Computed properties of TiMo3Se4Te4 (Pm)

The starting structure is that of MoTe2 (P2_1/m), with 1/2 of the Te replaced by Se and 1/4 of the Mo replaced by Ti in one ordered arrangement.

How was it computed?
VASP relaxed the cell in rev-vdW-DF2, with PBE PAW potentials (Ti_sv, Se, Mo_sv, Te), a 450 eV cutoff, Gaussian smearing of 0.1 eV.

Computing times, on virtual CPUs of a shared server
Method | k-points | One run
rev-vdW-DF2 (VASP) | 5×9×3 | 2.8 min on 8 CPUs
One run is the wall time to compute the 12-atom cell from scratch, at fixed geometry with those k-points, plus any analysis of its bands, orbitals and charges, which differs between methods.

A machine-learned potential finds that this structure, once disturbed, distorts and gains at least 10 meV per atom. The density of states is a broadened average over interpolated bands, and can be 20% or more from the value at the Fermi level itself. The k-mesh alone can make changes of about 3% in the density of states, so its trend here is hardly resolved.

Where are the atoms?
The crystal is monoclinic (Pm). Its primitive cell in extended XYZ format, in Å:
12
Lattice="6.1812 0 -0.0004 0 3.4369 0 -2.0354 0 13.2007" pbc="T T T"
Ti 1.533 0 0.263
Se 3.585 0 1.768
Se 0.476 1.718 1.769
Se 1.587 0 8.341
Se 2.597 1.718 4.638
Mo 4.595 1.718 0.194
Mo 3.192 0 6.384
Mo 0.992 1.718 6.591
Te 0.515 1.718 11.539
Te 3.658 0 11.547
Te 4.741 1.718 8.009
Te -0.56 0 4.96

What does the calculation predict?
Property | rev-vdW-DF2
Formation energy (eV/atom) | −0.507
Volume per atom (Å³) | 23.37
Density of states within 0.4 eV of E_F (states/eV per atom) | 0.50

It has no band gap in rev-vdW-DF2.